Crystal record: MnAuAl4 (I422)

This crystal was built from MnCuAl4 (I422; itself made from Al2Cu by substitution) by replacing Cu by Au.

Method
Quantum ESPRESSO relaxed the cell in PBE, with GBRV 1.5 ultrasoft PBE pseudopotentials, cutoffs of 50 Ry for the orbitals and 400 Ry for the density, and Gaussian smearing of 0.1 eV. That geometry also served for SCAN (GPAW). A copy was also relaxed with the machine-learned potential SevenNet-0.

Computing times, on virtual CPUs of a shared server
Method | k-points | One run
PBE (Quantum ESPRESSO) | 10×10×10 | 2.3 min on 8 CPUs
SCAN (GPAW) | 10×10×10 | not given
SevenNet-0 | n/a | under 1 s on 1 CPU
One run is the wall time to compute the 6-atom cell from scratch, at fixed geometry with those k-points, plus any analysis of its bands, orbitals and charges, which differs between methods.

The density of states is a broadened average over interpolated bands, and can be 20% or more from the value at the Fermi level itself. The formation energy's elemental references include antiferromagnetic fcc Mn. Bulk MnAuAl4 was computed with parallel spins. At its relaxed geometry under PBE, one antiparallel start ends about 55 meV per magnetic atom higher, and no other order was tried.

Structure
Tetragonal, I422 (No. 97), with a = 6.164 Å, c = 5.190 Å
Al 8j (0.164, 0.336, 1/4)
Mn 2b (0, 0, 1/2)
Au 2a (0, 0, 0)

Properties
Formation energy (eV/atom): PBE gives −0.161, SevenNet-0 gives −0.274
Spin moment per atom (μB): PBE gives 0.35, SCAN gives 0.43
Volume per atom (Å³): PBE gives 16.43, SevenNet-0 gives 16.08
Bulk modulus (GPa): SevenNet-0 gives 99
Density of states at E_F (states/eV per atom): PBE gives 0.41, SCAN gives 0.36

It has no band gap in PBE.

Stability
At 0 K, SevenNet-0 finds no imaginary vibration in a supercell of 48 atoms.